Crystal record: Cr3Ag4CdO8 (R-3m)

The starting structure is that of Li4MgNi3O8 (R-3m), with Ni replaced by Cr, Mg replaced by Cd, and Li replaced by Ag.

Method
VASP relaxed the atoms and the lattice in PBE+U, with PBE PAW potentials (O, Cr_pv, Ag, Cd), a 520 eV cutoff, Gaussian smearing of 0.05 eV, U = 3.7 eV on Cr d and 5×5×5 k-points along the computed cell's own vectors. r2SCAN was run once at that geometry, with no U, from the same starting spins. Its potential for Cr has the 3p shell in the core. The spins are collinear and spin–orbit coupling is left out, so no moment has an orbital part. An atom's moment is the part within a sphere round it, so the atoms' moments needn't add up to the cell's. In a test, such moments on V to Ni lay typically 0.2 to 0.4 μB from measured ordered moments. In a test, a search of spin orders like the one below ended with antiparallel spins for three in four known antiferromagnets, and with parallel ones for seven in eight ferromagnets.

Computing times, on virtual CPUs of a shared server
Method | k-points | Work | Runs | Total CPU time
PBE+U (VASP) | 5×5×5 | 1 cell of 16 atoms, relaxed | 4 | 97 min
r2SCAN (VASP) | 5×5×5 | 1 cell of 16 atoms, fixed geometry | 1 | 32 min
A total includes any relaxation, mostly from another method's geometry, and further runs for band edges, spin states, other properties or references, whose cells and meshes can differ.

A machine-learned potential finds that the relaxed structure, once disturbed, distorts and gains about 138 meV per atom or more. In a metal, r2SCAN tends to overstate moments. The PBE+U formation energy is against the pure elements, each relaxed by the same method but with no U on Cr. It includes the fitted corrections of Wang et al. (2021) that the Materials Project uses: −0.687 eV for each O and −1.999 eV for each Cr. In a test on known compounds, such values lay typically 0.05 eV per atom from measured enthalpies, and over 0.18 in one case of ten. It doesn't show whether the crystal is stable against other compounds.

Structure
The crystal is trigonal, R-3m (No. 166, hexagonal axes), with a = 6.243 Å, c = 17.367 Å. These and the sites are of the conventional cell, and the computed one has 16 atoms.

Element | Site | Position | Spin moment in PBE+U (μB) | Spin moment in r2SCAN (μB)
O | 18h | 0.1507, 0.3013, 0.1035 | −0.12 | −0.10
O | 6c | 0, 0, 0.2262 | −0.06 | −0.03
Cr | 9d | 0, 1/2, 1/2 | 2.99 | 2.88
Ag | 9e | 0, 1/2, 0 | 0.00 | 0.00
Ag | 3a | 0, 0, 0 | −0.16 | −0.16
Cd | 3b | 0, 0, 1/2 | −0.03 | −0.02

Results
Property | Method and value
Net spin moment of the 16-atom cell | PBE+U gives 8.19 μB, r2SCAN gives 8.00 μB
Formation energy | PBE+U gives −1.319 eV/atom
Volume | PBE+U gives 12.21 Å³ per atom

In PBE+U the state given has parallel spins, and no gap or one of under 0.1 eV. Its spins started with sizes of 4 μB on Cr. The crystal was first relaxed from a start with parallel spins, and one other pattern of signs was then tried at that geometry. The first state is the one given. The other had antiparallel spins that don't cancel, with a net moment of 2.77 μB for this cell, and lay 13 meV per atom of Cr above it. An order that wasn't tried may lie lower. The relaxation kept the symmetry of the atoms and their starting spins. Any distortions of under 0.02 Å were then averaged out.